Relaxed structures: Cd2Zn2S3Te

In Cd2Zn2S3Te, one Zn atom in 8 (next to 3 S and 1 Te) was replaced by Al, Cu or Ga. All runs used one cell of 32 atoms, in which the atoms and the lattice relaxed.

Cd2Zn2S3Te (Pm), relaxed in LDA (CP2K):
{"group": "Pm", "cell": {"a": 6.647, "b": 4.047, "c": 6.99, "beta": 90.62}, "sites": [["Cd", "1a", 0.9909, 0, 0.1588], ["Cd", "1b", 0.4878, 0.5, 0.3222], ["S", "1a", 0.1373, 0, 0.8203], ["S", "1a", 0.6116, 0, 0.1512], ["S", "1b", 0.1111, 0.5, 0.3456], ["Te", "1b", 0.6434, 0.5, 0.6845], ["Zn", "1a", 0.4828, 0, 0.8481], ["Zn", "1b", 0.0352, 0.5, 0.6693]]}

Al substituting for Zn (next to 3 S and 1 Te) in Cd2Zn2S3Te (Pm), 1 in 8, relaxed in r2SCAN (our DFT code):
32
Lattice="-6.6941 0 -7.0928 6.7823 0 -7.1766 -6.7382 -8.2717 0.0419" pbc="T T T"
S -2.552 -4.143 -13.151
Cd 0.012 -0.023 -13.155
Cd -3.399 -2.067 -11.961
Cd -3.378 -6.204 -11.941
S -5.951 -6.204 -11.692
Zn 0.296 -2.113 -9.527
Al -6.417 -6.204 -9.446
Te -2.315 -6.204 -9.379
Te -2.362 -2.077 -9.376
Te -9.074 -6.204 -9.335
S -5.774 -8.196 -8.414
S -5.774 -4.211 -8.414
S 1.001 -4.139 -8.413
Zn -3.404 -8.245 -8.203
Zn -3.404 -4.162 -8.203
Zn -3.41 -0.027 -8.17
S 4.136 -0.003 -6.077
S -9.334 -8.264 -5.975
S -2.602 -4.133 -6.035
Cd -0.032 -4.113 -6.021
Cd -6.763 -8.252 -5.933
Cd -6.763 -4.156 -5.933
Cd -3.429 -6.204 -4.852
Cd -3.443 -2.069 -4.826
S 0.756 -2.064 -4.691
S -5.954 -6.204 -4.616
S -5.982 -2.072 -4.649
Zn 0.252 -2.022 -2.392
Zn -6.431 -6.204 -2.305
Te -2.406 -2.059 -2.241
S -5.781 -8.269 -1.237
Zn -3.454 -4.109 -1.035

Al substituting for Zn (next to 3 S and 1 Te) in Cd2Zn2S3Te (Pm), 1 in 8, relaxed in PBEsol (our DFT code):
32
Lattice="-6.643 0 -7.0367 6.715 0 -7.1052 -6.679 -8.2098 0.0343" pbc="T T T"
S -2.538 -4.112 -13.033
Cd -0.001 -0.026 -13.036
Cd -3.379 -2.052 -11.859
Cd -3.36 -6.157 -11.84
S -5.909 -6.157 -11.623
Al -6.358 -6.157 -9.366
Zn 0.289 -2.097 -9.438
Te -9.011 -6.157 -9.264
Te -2.315 -6.157 -9.297
Te -2.351 -2.06 -9.299
S -5.739 -8.165 -8.333
S -5.739 -4.15 -8.333
S 0.973 -4.11 -8.335
Zn -3.39 -8.191 -8.13
Zn -3.39 -4.124 -8.13
Zn -3.393 -0.025 -8.101
S -2.579 -4.101 -5.98
Cd -0.037 -4.079 -5.965
S 4.1 -0.004 -6.014
S -9.253 -8.203 -5.928
Cd -6.71 -8.191 -5.885
Cd -6.71 -4.124 -5.885
Cd -3.401 -6.157 -4.814
Cd -3.415 -2.053 -4.788
S 0.748 -2.048 -4.655
S -5.907 -6.157 -4.59
S -5.931 -2.057 -4.621
Zn 0.252 -2.008 -2.367
Zn -6.381 -6.157 -2.291
Te -2.387 -2.044 -2.228
S -5.742 -8.204 -1.23
Zn -3.429 -4.08 -1.03

Al substituting for Zn (next to 3 S and 1 Te) in Cd2Zn2S3Te (Pm), 1 in 8, relaxed in LDA (CP2K):
32
Lattice="-6.606 0 -6.9935 6.6852 0 -7.0688 -6.6456 -8.1469 0.0376" pbc="T T T"
S -2.522 -4.08 -12.972
Cd 0.007 -0.024 -12.962
Cd -3.334 -6.11 -11.765
Cd -3.351 -2.036 -11.784
S -5.872 -6.11 -11.543
Zn 0.29 -2.076 -9.376
Al -6.334 -6.11 -9.308
Te -8.962 -6.11 -9.203
Te -2.291 -6.11 -9.24
Te -2.328 -2.045 -9.241
S -5.703 -8.106 -8.29
S -5.703 -4.114 -8.29
S 0.976 -4.077 -8.299
Zn -3.375 -8.127 -8.092
Zn -3.375 -4.093 -8.092
Zn -3.377 -0.027 -8.061
S -2.566 -4.069 -5.96
S 4.079 -0.004 -5.998
S -9.207 -8.14 -5.903
Cd -0.033 -4.049 -5.931
Cd -6.672 -8.13 -5.848
Cd -6.672 -4.09 -5.848
Cd -3.376 -6.11 -4.779
Cd -3.391 -2.038 -4.753
S -5.897 -2.039 -4.573
S 0.748 -2.034 -4.611
S -5.872 -6.11 -4.546
Zn -6.349 -6.11 -2.271
Zn 0.25 -1.998 -2.345
Te -2.368 -2.028 -2.21
S -5.71 -8.143 -1.23
Zn -3.417 -4.047 -1.03

Cu substituting for Zn (next to 3 S and 1 Te) in Cd2Zn2S3Te (Pm), 1 in 8, relaxed in r2SCAN (our DFT code):
32
Lattice="-6.721 0 -7.0909 6.7888 0 -7.1551 -6.7549 -8.0907 0.0321" pbc="T T T"
S -2.555 -4.052 -13.166
Cd -6.742 -8.056 -13.074
Cd -3.474 -6.068 -11.941
Cd -3.426 -2.024 -11.943
S -5.972 -6.068 -11.718
Zn 0.31 -1.993 -9.48
Te -9.033 -6.068 -9.355
Cu -6.436 -6.068 -9.422
Te -2.37 -6.068 -9.386
Te -2.356 -2.01 -9.38
S -5.785 -8.075 -8.368
S -5.785 -4.061 -8.368
S 0.968 -4.046 -8.398
Zn -3.491 -4.038 -8.152
Zn 3.264 -0.007 -8.184
Zn -10.226 -8.053 -8.138
S -9.344 -8.084 -6.011
S -2.585 -8.089 -6.04
Cd -0.021 -4.08 -5.983
Cd -6.779 -4.042 -5.995
S -2.585 -4.047 -6.04
Cd -0.024 -0.003 -6.028
Cd -3.45 -6.068 -4.782
Cd -3.46 -2.022 -4.82
S 0.77 -2.025 -4.662
S -5.983 -6.068 -4.64
S -5.985 -2.021 -4.63
Zn 0.276 -2.052 -2.357
Zn -6.507 -6.068 -2.348
Te -2.39 -2.036 -2.257
S -5.821 -8.09 -1.242
Zn -3.505 -4.083 -1.047

Cu substituting for Zn (next to 3 S and 1 Te) in Cd2Zn2S3Te (Pm), 1 in 8, relaxed in PBEsol (our DFT code):
32
Lattice="-6.6787 0 -7.0326 6.7336 0 -7.0844 -6.7062 -8.0063 0.0259" pbc="T T T"
S -2.54 -4.01 -13.052
Cd -6.704 -7.968 -12.956
Cd -3.46 -6.005 -11.841
Cd -3.411 -2.003 -11.839
S -5.936 -6.005 -11.601
Zn 0.302 -1.969 -9.391
Te -8.961 -6.005 -9.285
Cu -6.39 -6.005 -9.34
Te -2.362 -6.005 -9.31
Te -2.345 -1.988 -9.301
S -5.761 -7.975 -8.301
S -5.761 -4.035 -8.301
S 0.944 -4.004 -8.314
Zn -10.168 -7.962 -8.077
Zn -3.482 -3.995 -8.079
Zn 3.224 -0.008 -8.105
S -9.274 -8 -5.968
S -2.564 -8.002 -5.986
S -2.564 -4.007 -5.986
Cd -0.028 -0.005 -5.974
Cd -6.734 -3.998 -5.948
Cd -0.025 -4.042 -5.923
Cd -3.439 -2 -4.781
Cd -3.434 -6.005 -4.739
S -5.942 -6.005 -4.608
S -5.942 -1.999 -4.597
S 0.764 -2.004 -4.623
Zn -6.464 -6.005 -2.331
Zn 0.274 -2.034 -2.332
Te -2.373 -2.015 -2.242
S 0.917 0 -1.256
Zn -3.489 -4.048 -1.044

Cu substituting for Zn (next to 3 S and 1 Te) in Cd2Zn2S3Te (Pm), 1 in 8, relaxed in LDA (CP2K):
32
Lattice="-6.643 0 -6.9862 6.7029 0 -7.0426 -6.673 -7.953 0.0282" pbc="T T T"
S -2.527 -3.982 -12.985
Cd -6.665 -7.913 -12.873
Cd -3.431 -5.965 -11.759
Cd -3.385 -1.99 -11.757
S -5.899 -5.965 -11.511
Cu -6.352 -5.965 -9.276
Zn 0.301 -1.958 -9.326
Te -8.912 -5.965 -9.217
Te -2.344 -5.965 -9.245
Te -2.325 -1.975 -9.237
S -5.725 -7.924 -8.255
S -5.725 -4.005 -8.255
S 0.944 -3.978 -8.273
Zn 3.208 -0.01 -8.062
Zn -10.121 -7.909 -8.033
Zn -3.465 -3.967 -8.034
S -2.552 -7.948 -5.958
S -2.552 -3.982 -5.958
S -9.23 -7.947 -5.942
Cd -6.699 -3.969 -5.909
Cd -0.022 -4.017 -5.887
Cd -0.026 -0.008 -5.937
Cd -3.416 -5.965 -4.7
Cd -3.415 -1.986 -4.743
S -5.916 -5.965 -4.565
S -5.91 -1.984 -4.552
S 0.763 -1.993 -4.581
Zn -6.436 -5.965 -2.31
Zn 0.271 -2.019 -2.312
Te -2.355 -2.001 -2.223
S -5.759 -7.952 -1.23
Zn -3.478 -4.02 -1.047

Ga substituting for Zn (next to 3 S and 1 Te) in Cd2Zn2S3Te (Pm), 1 in 8, relaxed in r2SCAN (our DFT code):
32
Lattice="-6.6852 0 -7.0741 6.7472 0 -7.1329 -6.7162 -8.3243 0.0294" pbc="T T T"
S -2.564 -4.164 -13.104
Cd -0.001 -0.015 -13.109
Cd -3.379 -6.243 -11.913
Cd -3.395 -2.084 -11.914
S -5.936 -6.243 -11.787
Zn 0.289 -2.154 -9.458
Ga -6.353 -6.243 -9.39
Te -9.087 -6.243 -9.321
Te -2.405 -6.243 -9.312
Te -2.359 -2.078 -9.338
S 0.969 -4.201 -8.402
S -5.752 -4.025 -8.313
S 0.964 -0.138 -8.343
Zn -3.413 -0.005 -8.161
Zn 3.297 -0.033 -8.179
Zn -3.42 -4.129 -8.15
S -9.312 -8.323 -5.971
S -2.591 -4.158 -5.992
Cd -0.032 -4.147 -6.005
S 4.126 -0.004 -6.021
Cd -6.751 -4.136 -5.919
Cd -0.034 -0.026 -5.948
Cd -3.44 -6.243 -4.837
Cd -3.426 -2.078 -4.81
S -5.982 -6.243 -4.656
S 0.754 -2.096 -4.661
S -5.962 -2.066 -4.632
Zn 0.258 -2.008 -2.354
Zn -6.484 -6.243 -2.338
Te -2.39 -2.084 -2.235
S -5.778 -8.286 -1.269
Zn -3.444 -4.157 -1.057

Ga substituting for Zn (next to 3 S and 1 Te) in Cd2Zn2S3Te (Pm), 1 in 8, relaxed in PBEsol (our DFT code):
32
Lattice="-6.6366 0 -7.0248 6.6883 0 -7.074 -6.6625 -8.2523 0.0246" pbc="T T T"
S -2.546 -4.128 -13.002
Cd -0.011 -0.016 -13.006
Cd -3.359 -6.189 -11.826
Cd -3.376 -2.067 -11.827
S -5.893 -6.189 -11.706
Zn 0.281 -2.134 -9.387
Te -9.025 -6.189 -9.26
Ga -6.31 -6.189 -9.324
Te -2.349 -2.06 -9.273
Te -2.389 -6.189 -9.249
S 0.95 -4.161 -8.332
S -5.721 -4.005 -8.254
S 0.942 -0.121 -8.279
Zn -3.401 -4.098 -8.09
Zn -3.395 -0.007 -8.097
Zn 3.262 -0.028 -8.115
Cd -0.037 -4.11 -5.957
S 4.091 -0.004 -5.972
S -9.234 -8.251 -5.928
Cd -6.698 -4.104 -5.875
S -2.571 -4.122 -5.947
Cd -0.035 -0.022 -5.9
Cd -3.415 -6.189 -4.805
Cd -3.402 -2.059 -4.778
S -5.933 -6.189 -4.625
S 0.747 -2.077 -4.63
S -5.916 -2.049 -4.606
Zn -6.427 -6.189 -2.321
Zn 0.255 -1.992 -2.338
Te -2.375 -2.066 -2.223
S -5.738 -8.217 -1.258
Zn -3.421 -4.12 -1.047

Ga substituting for Zn (next to 3 S and 1 Te) in Cd2Zn2S3Te (Pm), 1 in 8, relaxed in LDA (CP2K):
32
Lattice="-6.6006 0 -6.9816 6.6575 0 -7.0355 -6.6291 -8.1912 0.027" pbc="T T T"
S -2.531 -4.098 -12.94
Cd -0.005 -0.015 -12.929
Cd -3.35 -2.052 -11.751
Cd -3.333 -6.143 -11.748
S -5.86 -6.143 -11.614
Ga -6.291 -6.143 -9.263
Zn 0.282 -2.113 -9.326
Te -8.978 -6.143 -9.199
Te -2.363 -6.143 -9.191
Te -2.328 -2.046 -9.214
S 0.951 -4.129 -8.291
S -5.687 -3.983 -8.216
S 0.942 -0.113 -8.243
Zn -3.386 -4.07 -8.053
Zn -3.381 -0.009 -8.056
Zn 3.243 -0.025 -8.08
S 4.069 -0.006 -5.955
S -9.189 -8.189 -5.905
S -2.56 -4.09 -5.928
Cd -0.034 -4.08 -5.92
Cd -0.032 -0.021 -5.865
Cd -6.661 -4.074 -5.838
Cd -3.39 -6.143 -4.772
Cd -3.378 -2.044 -4.742
S -5.899 -6.143 -4.579
S 0.745 -2.062 -4.589
S -5.884 -2.033 -4.562
Zn -6.392 -6.143 -2.298
Zn 0.254 -1.982 -2.318
Te -2.356 -2.05 -2.206
S -5.706 -8.158 -1.256
Zn -3.41 -4.086 -1.047
